Relaxed structures: Rh2Ni3

The outermost plane of Ni on both faces of a (0001) film of Rh2Ni3 was replaced by Co, Cu or Pt. The film has 5 atoms in its cell. They relaxed, at the in-plane lattice that an earlier step gave it.

A (0001) film of Rh2Ni3, about 10 Å thick ({111} on the underlying cubic axes), spin-polarized, relaxed in PBEsol (our DFT code):
5
Lattice="2.587 0 0 -1.2935 2.2404 0 0 0 21.3376" pbc="T T F"
Ni 0 0 6.526
Rh 0 1.494 8.576
Ni 1.294 0.747 10.669
Rh 0 0 12.762
Ni 0 1.494 14.812

A (0001) film of Rh2Ni3, about 10 Å thick ({111} on the underlying cubic axes), spin-polarized, relaxed in LDA (SIESTA) (doubtful):
5
Lattice="2.587 0 0 -1.2935 2.2404 0 0 0 21.3376" pbc="T T F"
Ni 0 0 6.62
Rh 0 1.494 8.62
Ni 1.294 0.747 10.669
Rh 0 0 12.717
Ni 0 1.494 14.718

A (0001) film of Rh2Ni3, about 10 Å thick ({111} on the underlying cubic axes), with Co for the outermost Ni, spin-polarized, relaxed in PBEsol (our DFT code):
5
Lattice="2.587 0 0 -1.2935 2.2404 0 0 0 21.2874" pbc="T T F"
Co 0 0 6.494
Rh 0 1.494 8.522
Ni 1.294 0.747 10.644
Rh 0 0 12.765
Co 0 1.494 14.793

A (0001) film of Rh2Ni3, about 10 Å thick ({111} on the underlying cubic axes), with Co for the outermost Ni, spin-polarized, relaxed in r2SCAN (GPAW):
5
Lattice="2.587 0 0 -1.2935 2.2404 0 0 0 21.2874" pbc="T T F"
Co 0 0 6.43
Rh 0 1.494 8.483
Ni 1.294 0.747 10.644
Rh 0 0 12.804
Co 0 1.494 14.857

A (0001) film of Rh2Ni3, about 10 Å thick ({111} on the underlying cubic axes), with Co for the outermost Ni, spin-polarized, relaxed in LDA (SIESTA):
5
Lattice="2.587 0 0 -1.2935 2.2404 0 0 0 21.2874" pbc="T T F"
Co 0 0 6.58
Rh 0 1.494 8.565
Ni 1.294 0.747 10.644
Rh 0 0 12.723
Co 0 1.494 14.707

A (0001) film of Rh2Ni3, about 10 Å thick ({111} on the underlying cubic axes), with Cu for the outermost Ni, spin-polarized, relaxed in PBEsol (our DFT code):
5
Lattice="2.587 0 0 -1.2935 2.2404 0 0 0 21.2874" pbc="T T F"
Cu 0 0 6.447
Rh 0 1.494 8.58
Ni 1.294 0.747 10.644
Rh 0 0 12.707
Cu 0 1.494 14.841

A (0001) film of Rh2Ni3, about 10 Å thick ({111} on the underlying cubic axes), with Cu for the outermost Ni, spin-polarized, relaxed in LDA (SIESTA):
5
Lattice="2.587 0 0 -1.2935 2.2404 0 0 0 21.2874" pbc="T T F"
Cu 0 0 6.515
Rh 0 1.494 8.62
Ni 1.294 0.747 10.644
Rh 0 0 12.668
Cu 0 1.494 14.773

A (0001) film of Rh2Ni3, about 10 Å thick ({111} on the underlying cubic axes), with Pt for the outermost Ni, relaxed in PBEsol (our DFT code):
5
Lattice="2.587 0 0 -1.2935 2.2404 0 0 0 21.2874" pbc="T T F"
Pt 0 0 6.28
Rh 0 1.494 8.622
Ni 1.294 0.747 10.644
Rh 0 0 12.665
Pt 0 1.494 15.007

A (0001) film of Rh2Ni3, about 10 Å thick ({111} on the underlying cubic axes), with Pt for the outermost Ni, relaxed in r2SCAN (GPAW):
5
Lattice="2.587 0 0 -1.2935 2.2404 0 0 0 21.2874" pbc="T T F"
Pt 0 0 6.201
Rh 0 1.494 8.613
Ni 1.294 0.747 10.644
Rh 0 0 12.675
Pt 0 1.494 15.087

A (0001) film of Rh2Ni3, about 10 Å thick ({111} on the underlying cubic axes), with Pt for the outermost Ni, relaxed in LDA (SIESTA):
5
Lattice="2.587 0 0 -1.2935 2.2404 0 0 0 21.2874" pbc="T T F"
Pt 0 0 6.345
Rh 0 1.494 8.65
Ni 1.294 0.747 10.644
Rh 0 0 12.637
Pt 0 1.494 14.942
